Relaxed structures: Y4ScSb5

Films of Y4ScSb5 with (100) faces were cut to different thicknesses. Each has the bulk's composition, and bare surfaces. Indices refer to the conventional cell of the ordered crystal (I4/m). On the cubic axes of the simpler crystal in which Sc and Y aren't told apart, (100) is of the type {310}. The in-plane lattice was held at the bulk's, and all atoms relaxed.

The (100) surface of Y4ScSb5 (I4/m), 4.8 Å film, relaxed in r2SCAN:
10
Lattice="6.1575 0 0 0 9.7148 0 0 0 16.9899" pbc="T T F"
Sb 0 9.356 6.09
Y 3.079 9.376 6.456
Sb 3.079 2.098 8.099
Y 0 1.912 8.239
Sb 0 4.857 8.495
Sc 3.079 4.857 8.495
Y 0 7.803 8.751
Sb 3.079 7.616 8.891
Y 3.079 0.338 10.534
Sb 0 0.359 10.9

The (100) surface of Y4ScSb5 (I4/m), 4.8 Å film, relaxed in PBEsol:
10
Lattice="6.0663 0 0 0 9.5729 0 0 0 16.9899" pbc="T T F"
Sb 0 9.035 6.157
Y 3.033 9.07 6.549
Sb 3.033 2.08 7.886
Y 0 1.871 8.105
Sb 0 4.786 8.495
Sc 3.033 4.786 8.495
Y 0 7.702 8.885
Sb 3.033 7.493 9.104
Y 3.033 0.503 10.441
Sb 0 0.538 10.833

The (100) surface of Y4ScSb5 (I4/m), 9.6 Å film, relaxed in r2SCAN:
20
Lattice="6.1575 0 0 0 9.7148 0 0 0 21.7766" pbc="T T F"
Sb 0 8.862 6.328
Y 3.079 9.043 6.685
Sb 3.079 2.174 7.434
Y 0 1.944 7.579
Sb 0 4.84 8.414
Sc 3.079 4.776 8.69
Y 0 7.748 9.248
Sb 3.079 7.675 9.376
Y 3.079 0.934 10.406
Sb 0 0.951 10.42
Y 0 3.924 11.371
Sb 3.079 3.906 11.356
Sb 0 6.897 12.401
Y 3.079 6.825 12.529
Sc 0 0.081 13.087
Sb 3.079 0.017 13.363
Y 3.079 2.913 14.197
Sb 0 2.683 14.343
Y 0 5.529 15.091
Sb 3.079 5.71 15.449

The (100) surface of Y4ScSb5 (I4/m), 9.6 Å film, relaxed in PBEsol:
20
Lattice="6.0663 0 0 0 9.5729 0 0 0 21.7766" pbc="T T F"
Sb 0 8.706 6.403
Y 3.033 8.882 6.753
Sb 3.033 2.141 7.462
Y 0 1.906 7.625
Sb 0 4.771 8.442
Sc 3.033 4.713 8.7
Y 0 7.646 9.3
Sb 3.033 7.557 9.421
Sb 0 0.942 10.434
Y 3.033 0.922 10.405
Sb 3.033 3.844 11.343
Y 0 3.865 11.371
Sb 0 6.803 12.356
Y 3.033 6.713 12.477
Sc 0 0.074 13.077
Sb 3.033 0.015 13.334
Y 3.033 2.88 14.152
Sb 0 2.646 14.315
Y 0 5.478 15.024
Sb 3.033 5.654 15.373

The (100) surface of Y4ScSb5 (I4/m), 14.4 Å film, relaxed in r2SCAN:
30
Lattice="6.1575 0 0 0 9.7148 0 0 0 26.5634" pbc="T T F"
Sb 0 8.884 6.27
Y 3.079 9.066 6.591
Sb 3.079 2.168 7.421
Y 0 1.92 7.631
Sb 0 4.836 8.368
Sc 3.079 4.756 8.668
Y 0 7.754 9.202
Sb 3.079 7.685 9.263
Y 3.079 0.941 10.36
Sb 0 0.921 10.484
Y 0 3.914 11.36
Sb 3.079 3.874 11.368
Y 3.079 6.825 12.269
Sb 0 6.89 12.277
Sc 0 0 13.282
Sb 3.079 0 13.282
Sb 0 2.824 14.286
Y 3.079 2.89 14.294
Y 0 5.801 15.203
Sb 3.079 5.841 15.195
Sb 0 8.794 16.08
Y 3.079 8.774 16.204
Sb 3.079 2.03 17.3
Y 0 1.961 17.361
Sc 3.079 4.959 17.895
Sb 0 4.879 18.195
Y 0 7.795 18.932
Sb 3.079 7.546 19.142
Y 3.079 0.649 19.972
Sb 0 0.83 20.293

The (100) surface of Y4ScSb5 (I4/m), 14.4 Å film, relaxed in PBEsol:
30
Lattice="6.0663 0 0 0 9.5729 0 0 0 26.5634" pbc="T T F"
Sb 0 8.714 6.377
Y 3.033 8.9 6.692
Sb 3.033 2.131 7.48
Y 0 1.877 7.706
Sb 0 4.768 8.414
Sc 3.033 4.693 8.717
Y 0 7.646 9.291
Sb 3.033 7.568 9.341
Y 3.033 0.923 10.393
Sb 0 0.909 10.528
Sb 3.033 3.812 11.389
Y 0 3.857 11.385
Y 3.033 6.716 12.292
Sb 0 6.787 12.295
Sc 0 0 13.282
Sb 3.033 0 13.282
Sb 0 2.785 14.268
Y 3.033 2.857 14.272
Y 0 5.716 15.179
Sb 3.033 5.761 15.174
Sb 0 8.664 16.036
Y 3.033 8.65 16.17
Sb 3.033 2.005 17.222
Y 0 1.927 17.272
Sc 3.033 4.88 17.847
Sb 0 4.805 18.149
Y 0 7.696 18.858
Sb 3.033 7.441 19.083
Y 3.033 0.673 19.872
Sb 0 0.859 20.187

The (100) surface of Y4ScSb5 (I4/m), 19.1 Å film, relaxed in r2SCAN:
40
Lattice="6.1575 0 0 0 9.7148 0 0 0 31.3501" pbc="T T F"
Sb 0 8.883 6.248
Y 3.079 9.057 6.579
Sb 3.079 2.165 7.386
Y 0 1.918 7.601
Sb 0 4.847 8.304
Sc 3.079 4.762 8.62
Y 0 7.755 9.172
Sb 3.079 7.681 9.255
Y 3.079 0.937 10.336
Sb 0 0.922 10.464
Y 0 3.933 11.278
Sb 3.079 3.882 11.31
Y 3.079 6.81 12.295
Sb 0 6.891 12.251
Sb 3.079 9.712 13.245
Sc 0 9.7 13.256
Sb 0 2.847 14.179
Y 3.079 2.906 14.244
Y 0 5.811 15.154
Sb 3.079 5.818 15.242
Sb 0 8.754 16.108
Y 3.079 8.761 16.196
Y 0 1.952 17.106
Sb 3.079 2.011 17.172
Sb 0 4.861 18.105
Sc 3.079 4.872 18.094
Sb 3.079 7.681 19.099
Y 0 7.762 19.055
Sb 0 0.975 20.04
Y 3.079 0.924 20.072
Sb 3.079 3.935 20.886
Y 0 3.921 21.015
Sb 0 6.891 22.095
Y 3.079 6.817 22.179
Sc 0 0.096 22.73
Sb 3.079 0.01 23.046
Y 3.079 2.939 23.749
Sb 0 2.692 23.964
Y 0 5.515 24.771
Sb 3.079 5.689 25.102

The (100) surface of Y4ScSb5 (I4/m), 19.1 Å film, relaxed in PBEsol:
40
Lattice="6.0663 0 0 0 9.5729 0 0 0 31.3501" pbc="T T F"
Sb 0 8.694 6.392
Y 3.033 8.868 6.724
Sb 3.033 2.107 7.484
Y 0 1.856 7.715
Sb 0 4.763 8.379
Sc 3.033 4.678 8.708
Y 0 7.629 9.299
Sb 3.033 7.543 9.379
Y 3.033 0.906 10.405
Sb 0 0.893 10.547
Y 0 3.866 11.338
Sb 3.033 3.804 11.371
Sb 0 6.777 12.299
Y 3.033 6.687 12.354
Sc 0 9.552 13.3
Sb 3.033 9.561 13.278
Sb 0 2.8 14.192
Y 3.033 2.861 14.265
Y 0 5.719 15.163
Sb 3.033 5.735 15.253
Sb 0 8.624 16.097
Y 3.033 8.641 16.188
Y 0 1.926 17.085
Sb 3.033 1.987 17.159
Sc 3.033 4.807 18.05
Sb 0 4.798 18.072
Y 0 7.672 18.996
Sb 3.033 7.582 19.052
Y 3.033 0.921 20.012
Sb 0 0.983 19.979
Sb 3.033 3.893 20.803
Y 0 3.88 20.946
Sb 0 6.817 21.971
Y 3.033 6.73 22.051
Sc 0 0.109 22.642
Sb 3.033 0.024 22.971
Y 3.033 2.93 23.635
Sb 0 2.68 23.866
Y 0 5.492 24.626
Sb 3.033 5.666 24.958
